Relaxed structures: WC

In WC, a fraction x of the C atoms was replaced by Si. Every composition used one cell of 8 atoms with 4 of these sites, and the atoms and the lattice relaxed.

W4SiC3 (Fmm2), relaxed in PBEsol (our DFT code):
{"group": "Fmm2", "cell": {"a": 5.911, "b": 5.944, "c": 10.49}, "sites": [["C", "4a", 0, 0, 0.9216], ["C", "8c", 0, 0.243, 0.1668], ["Si", "4a", 0, 0, 0.4083], ["W", "8b", 0.25, 0.25, 0.0093], ["W", "8d", 0.2367, 0, 0.7422]]}

W4SiC3 (Fmm2), relaxed in OFR2 (VASP):
{"group": "Fmm2", "cell": {"a": 5.927, "b": 5.975, "c": 10.533}, "sites": [["C", "4a", 0, 0, 0.9217], ["C", "8c", 0, 0.2431, 0.1668], ["Si", "4a", 0, 0, 0.4087], ["W", "8b", 0.25, 0.25, 0.009], ["W", "8d", 0.2374, 0, 0.7423]]}

W2SiC (Imm2), relaxed in OFR2 (VASP):
{"group": "Imm2", "cell": {"a": 2.979, "b": 6.536, "c": 5.226}, "sites": [["C", "2a", 0, 0, 0.3309], ["Si", "2b", 0, 0.5, 0.3625], ["W", "4d", 0, 0.2796, 0.9866]]}

W4Si3C (Fmm2), relaxed in PBEsol (our DFT code):
{"group": "Fmm2", "cell": {"a": 6.079, "b": 6.694, "c": 10.72}, "sites": [["C", "4a", 0, 0, 0.582], ["Si", "4a", 0, 0, 0.0906], ["Si", "8d", 0.2202, 0, 0.3349], ["W", "8b", 0.25, 0.25, 0.0058], ["W", "8c", 0, 0.2182, 0.7398]]}

W4Si3C (Fmm2), relaxed in OFR2 (VASP):
{"group": "Fmm2", "cell": {"a": 6.134, "b": 6.654, "c": 10.788}, "sites": [["C", "4a", 0, 0, 0.5827], ["Si", "4a", 0, 0, 0.089], ["Si", "8d", 0.224, 0, 0.3349], ["W", "8b", 0.25, 0.25, 0.0056], ["W", "8c", 0, 0.2221, 0.7404]]}

WSi (Amm2), relaxed in r2SCAN (our DFT code):
{"group": "Amm2", "cell": {"a": 3.487, "b": 3.133, "c": 5.432}, "sites": [["Si", "2a", 0, 0, 0.3332], ["W", "2b", 0.5, 0, 0.0001]]}

WSi (Amm2), relaxed in PBEsol (our DFT code):
{"group": "Amm2", "cell": {"a": 3.508, "b": 3.105, "c": 5.384}, "sites": [["Si", "2a", 0, 0, 0.3332], ["W", "2b", 0.5, 0, 0.0001]]}

WSi (Amm2), relaxed in OFR2 (VASP):
{"group": "Amm2", "cell": {"a": 3.483, "b": 3.125, "c": 5.42}, "sites": [["Si", "2b", 0.5, 0, 0.3332], ["W", "2a", 0, 0, 0.0001]]}

WSi (Amm2), relaxed in HSE06 (our DFT code):
{"group": "Amm2", "cell": {"a": 3.489, "b": 3.121, "c": 5.395}, "sites": [["Si", "2a", 0, 0, 0.6664], ["W", "2b", 0.5, 0, 0.0002]]}
